Tetragonal Ga4P2AsSb from first principles

Ga4P2AsSb was modelled from In4P2AsSb (I-42m; itself made from In2PAs by substitution) by replacing In by Ga.

Method
Our DFT code relaxed the cell in r2SCAN, with our DFT code's soft PAW datasets, plane waves to 500 eV, Gaussian smearing of 0.02 eV. That geometry also served for the hybrid HSE06 (VASP).

Computing times, on virtual CPUs of a shared AMD EPYC server
Method | k-points | One run
r2SCAN (our DFT code) | 6×6×6 | 68 s on 1 CPU
r2SCAN (VASP) | 6×6×6 | not given
r2SCAN+rVV10 (our DFT code) | 6×6×6 | 34 s on 1 CPU
rMGGAC (VASP) | 6×6×6 | not given
revM11 (VASP) | 3×3×3 | not given
HSE06 (VASP) | 3×3×3 | not given
One run is the wall time to compute the 8-atom cell from scratch, at fixed geometry with those k-points, plus any analysis of its bands, orbitals and charges, which differs between methods.

Spin-orbit coupling is left out of the properties listed below, though the crystal holds Sb. The formation energy's elemental references include orthorhombic P. For the thermal conductivity, force constants were fitted to randomly displaced supercells, with k-meshes of their own, for the phonons' Boltzmann equation with three-phonon, four-phonon and isotope scattering. The crystal is perfect, ordered and at its 0 K volume, and conduction and scattering by electrons are left out. With r2SCAN or PBEsol, half of about 90 measured crystals came within a fifth and nine in ten within a factor of 2, not counting the softest and most anharmonic, for which no value is given. A random alloy can conduct several times less than an ordered one, and tens of times less if its masses differ widely. A learned potential lacks long-range dipole forces, and is typically 10 to 25% from DFT.

Properties
Property | Method and value
Band gap (eV) | r2SCAN gives 0.99, HSE06 gives 1.36
Formation energy (eV/atom) | r2SCAN gives −0.390
Volume per atom (Å³) | r2SCAN gives 22.83
Mean lattice thermal conductivity at 300 K (W/(m K)) | r2SCAN gives 29.2

In r2SCAN the gap is direct; the valence edge is mainly P p, Sb p and As p; the conduction edge is mainly Ga s and P s. revM11 typically makes a semiconductor's gap 4.3 eV too wide. The hybrid revM11 in the program VASP disagrees on the band gap, giving 5.36 eV. rVV10 in the program Quantum ESPRESSO disagrees on the band gap, giving 0.50 eV.

Stability
At 0 K, r2SCAN finds no imaginary vibration at the zone centre.

Structure
The crystal is tetragonal (I-42m). Its primitive cell in fractional coordinates:
a, b, c = 6.951, 6.951, 6.951 Å; α, β, γ = 131.84°, 131.84°, 70.48°
P 0.25 0.75 0.5
P 0.75 0.25 0.5
As 0.5 0.5 0
Ga 0.1281 0.1281 0.5232
Ga 0.3952 0.8719 0
Ga 0.6048 0.6048 0.4768
Ga 0.8719 0.3952 0
Sb 0 0 0